Computed properties of Ru2Co2PdSi10 (R3m)

Ru2Co2PdSi10 was derived from Ru2Co2NiSi10 (R3m; itself made from CoSi2 by substitution) by replacing Ni by Pd.

Method
r2SCAN: meta-GGA DFT (VASP), gave the structure
PBEsol: plane-wave DFT (VASP), relaxed for itself

Computing times, on virtual CPUs of a shared Intel Xeon server
Method | k-points | One run
r2SCAN (VASP) | 9×9×9 | 6.9 min on 16 CPUs
PBEsol (VASP) | 9×9×9 | 2.4 min on 8 CPUs
SCAN (VASP) | 9×9×9 | 9.2 min on 8 CPUs
One run is the wall time to compute the 15-atom cell from scratch, at fixed geometry with those k-points, plus any analysis of its bands, orbitals and charges, which differs between methods.

A machine-learned potential finds that this structure, once disturbed, distorts and gains at least 16 meV per atom. The properties listed below are for a state with no moment on Co. The density of states is a broadened average over interpolated bands, and can be 20% or more from the value at the Fermi level itself. The k-mesh alone can make changes of about 3% in the density of states, so its trend here is hardly resolved.

Properties
Formation energy (eV/atom): r2SCAN gives −0.315, PBEsol gives −0.431
Volume per atom (Å³): r2SCAN gives 14.04, PBEsol gives 14.00
Density of states within 0.4 eV of E_F (states/eV per atom): r2SCAN gives 0.33, PBEsol gives 0.37

It has no band gap in r2SCAN.

Stability
At 0 K, the machine-learned potential MACE-MPA-0 finds it unstable, with imaginary vibration in a supercell of 60 atoms (down to 116i cm⁻¹).

Structure
The crystal is trigonal (R3m). Its primitive cell in fractional coordinates:
a, b, c = 3.804, 3.804, 16.951 Å; α, β, γ = 90°, 96.44°, 120°
Si 0.907 0.9535 0.8605
Si 0.2959 0.648 0.9439
Si 0.103 0.5515 0.6545
Si 0.4884 0.2442 0.7326
Si 0.2916 0.1458 0.4374
Si 0.6832 0.8416 0.5249
Si 0.5035 0.7517 0.2552
Si 0.8982 0.4491 0.3473
Si 0.7182 0.3591 0.0773
Si 0.111 0.0555 0.1665
Co 0.5938 0.7969 0.3906
Co 0.8062 0.4031 0.2094
Pd 0.0091 0.0045 0.0136
Ru 0.2005 0.6002 0.8007
Ru 0.3904 0.1952 0.5856